Relaxed structures: Ba2GeSe4

In Ba2GeSe4, a fraction x of the Ba atoms was replaced by Sr. Every composition used one cell of 14 atoms with 4 of these sites, and the atoms and the lattice relaxed.

Ba2GeSe4 (P21/m), relaxed in LDA (SIESTA):
{"group": "P2_1/m", "cell": {"a": 6.803, "b": 6.923, "c": 9.089, "beta": 109.61}, "sites": [["Ba", "2e", 0.2132, 0.25, 0.0462], ["Ba", "2e", 0.2864, 0.25, 0.5799], ["Ge", "2e", 0.2017, 0.75, 0.7862], ["Se", "2e", 0.3646, 0.75, 0.0635], ["Se", "2e", 0.4135, 0.75, 0.6264], ["Se", "4f", 0.0258, 0.5169, 0.278]]}

Ba3SrGe2Se8 (Pm), relaxed in PBEsol (our DFT code):
{"group": "Pm", "cell": {"a": 7.01, "b": 6.985, "c": 8.882, "beta": 108.54}, "sites": [["Ba", "1a", 0.2751, 0, 0.5711], ["Ba", "1b", 0.735, 0.5, 0.4309], ["Ba", "1b", 0.7733, 0.5, 0.9461], ["Ge", "1a", 0.7869, 0, 0.2008], ["Ge", "1b", 0.2136, 0.5, 0.7995], ["Se", "1a", 0.586, 0, 0.3694], ["Se", "1a", 0.6007, 0, 0.9285], ["Se", "1b", 0.3828, 0.5, 0.075], ["Se", "1b", 0.4009, 0.5, 0.6195], ["Se", "2c", 0.0124, 0.2585, 0.2606], ["Se", "2c", 0.9962, 0.2345, 0.7418], ["Sr", "1a", 0.2286, 0, 0.0546]]}

Ba3SrGe2Se8 (Pm), relaxed in LDA (SIESTA):
{"group": "Pm", "cell": {"a": 6.892, "b": 6.897, "c": 8.842, "beta": 108.83}, "sites": [["Ba", "1a", 0.2772, 0, 0.573], ["Ba", "1b", 0.7339, 0.5, 0.4293], ["Ba", "1b", 0.7721, 0.5, 0.9463], ["Ge", "1a", 0.7913, 0, 0.2024], ["Ge", "1b", 0.2101, 0.5, 0.7981], ["Se", "1a", 0.5881, 0, 0.373], ["Se", "1a", 0.6023, 0, 0.9259], ["Se", "1b", 0.3791, 0.5, 0.0781], ["Se", "1b", 0.3979, 0.5, 0.6144], ["Se", "2c", 0.0228, 0.2622, 0.2628], ["Se", "2c", 0.9868, 0.2306, 0.7395], ["Sr", "1a", 0.2288, 0, 0.0548]]}

BaSrGeSe4 (Pm), unstable to distortion according to a learned potential, relaxed in PBEsol (our DFT code):
{"group": "Pm", "cell": {"a": 7.004, "b": 6.958, "c": 8.746, "beta": 108.42}, "sites": [["Ba", "1a", 0.2289, 0, 0.0553], ["Ba", "1b", 0.7235, 0.5, 0.4295], ["Ge", "1a", 0.7814, 0, 0.2015], ["Ge", "1b", 0.2165, 0.5, 0.7975], ["Se", "1a", 0.5962, 0, 0.3876], ["Se", "1a", 0.617, 0, 0.9204], ["Se", "1b", 0.4008, 0.5, 0.0736], ["Se", "1b", 0.4165, 0.5, 0.6271], ["Se", "2c", 0.0049, 0.2625, 0.263], ["Se", "2c", 0.993, 0.2395, 0.7361], ["Sr", "1a", 0.2495, 0, 0.5636], ["Sr", "1b", 0.7739, 0.5, 0.9455]]}

BaSrGeSe4 (Pm), unstable to distortion according to a learned potential, relaxed in LDA (SIESTA):
{"group": "Pm", "cell": {"a": 6.91, "b": 6.869, "c": 8.678, "beta": 108.61}, "sites": [["Ba", "1a", 0.2307, 0, 0.0556], ["Ba", "1b", 0.7229, 0.5, 0.4284], ["Ge", "1a", 0.7832, 0, 0.2023], ["Ge", "1b", 0.2127, 0.5, 0.7964], ["Se", "1a", 0.5986, 0, 0.3937], ["Se", "1a", 0.6188, 0, 0.9154], ["Se", "1b", 0.3999, 0.5, 0.0769], ["Se", "1b", 0.4132, 0.5, 0.6224], ["Se", "2c", 0.0128, 0.2657, 0.2651], ["Se", "2c", 0.9842, 0.2358, 0.7343], ["Sr", "1a", 0.2531, 0, 0.5657], ["Sr", "1b", 0.7729, 0.5, 0.9444]]}

BaSr3Ge2Se8 (Pm), unstable to distortion according to a learned potential, relaxed in PBEsol (our DFT code):
{"group": "Pm", "cell": {"a": 6.982, "b": 6.94, "c": 8.57, "beta": 108.33}, "sites": [["Ba", "1b", 0.7744, 0.5, 0.9443], ["Ge", "1a", 0.778, 0, 0.2033], ["Ge", "1b", 0.2231, 0.5, 0.797], ["Se", "1a", 0.5812, 0, 0.3817], ["Se", "1a", 0.5975, 0, 0.9197], ["Se", "1b", 0.3865, 0.5, 0.0837], ["Se", "1b", 0.4058, 0.5, 0.6065], ["Se", "2c", 0.0008, 0.236, 0.7345], ["Se", "2c", 0.0077, 0.2574, 0.2684], ["Sr", "1a", 0.2278, 0, 0.0563], ["Sr", "1a", 0.2628, 0, 0.5661], ["Sr", "1b", 0.7459, 0.5, 0.4357]]}

BaSr3Ge2Se8 (Pm), unstable to distortion according to a learned potential, relaxed in LDA (SIESTA):
{"group": "Pm", "cell": {"a": 6.906, "b": 6.848, "c": 8.476, "beta": 108.47}, "sites": [["Ba", "1b", 0.7719, 0.5, 0.9434], ["Ge", "1a", 0.7802, 0, 0.2039], ["Ge", "1b", 0.2216, 0.5, 0.7964], ["Se", "1a", 0.5844, 0, 0.3876], ["Se", "1a", 0.5975, 0, 0.9145], ["Se", "1b", 0.385, 0.5, 0.0895], ["Se", "1b", 0.4023, 0.5, 0.5993], ["Se", "2c", 0.0154, 0.2606, 0.2705], ["Se", "2c", 0.9939, 0.2327, 0.7324], ["Sr", "1a", 0.2294, 0, 0.0577], ["Sr", "1a", 0.2647, 0, 0.5674], ["Sr", "1b", 0.7445, 0.5, 0.4346]]}

Sr2GeSe4 (P21/m), unstable to distortion according to a learned potential, relaxed in r2SCAN (our DFT code):
{"group": "P2_1/m", "cell": {"a": 7.05, "b": 7.045, "c": 8.521, "beta": 107.79}, "sites": [["Ge", "2e", 0.2281, 0.75, 0.8035], ["Se", "2e", 0.4065, 0.75, 0.085], ["Se", "2e", 0.4159, 0.75, 0.6178], ["Se", "4f", 0.0039, 0.0058, 0.7434], ["Sr", "2e", 0.2293, 0.25, 0.0571], ["Sr", "2e", 0.2544, 0.25, 0.5633]]}

Sr2GeSe4 (P21/m), unstable to distortion according to a learned potential, relaxed in PBEsol (our DFT code):
{"group": "P2_1/m", "cell": {"a": 6.962, "b": 6.917, "c": 8.412, "beta": 107.86}, "sites": [["Ge", "2e", 0.2259, 0.75, 0.8038], ["Se", "2e", 0.4072, 0.75, 0.09], ["Se", "2e", 0.4119, 0.75, 0.6121], ["Se", "4f", 0.0022, 0.5103, 0.2568], ["Sr", "2e", 0.2329, 0.25, 0.059], ["Sr", "2e", 0.2516, 0.25, 0.5623]]}

Sr2GeSe4 (P21/m), unstable to distortion according to a learned potential, relaxed in LDA (SIESTA):
{"group": "P2_1/m", "cell": {"a": 6.896, "b": 6.82, "c": 8.311, "beta": 107.81}, "sites": [["Ge", "2e", 0.2244, 0.75, 0.8044], ["Se", "2e", 0.407, 0.75, 0.0963], ["Se", "2e", 0.4074, 0.75, 0.6049], ["Se", "4f", 0.0087, 0.5136, 0.2569], ["Sr", "2e", 0.2372, 0.25, 0.0609], ["Sr", "2e", 0.2501, 0.25, 0.5616]]}
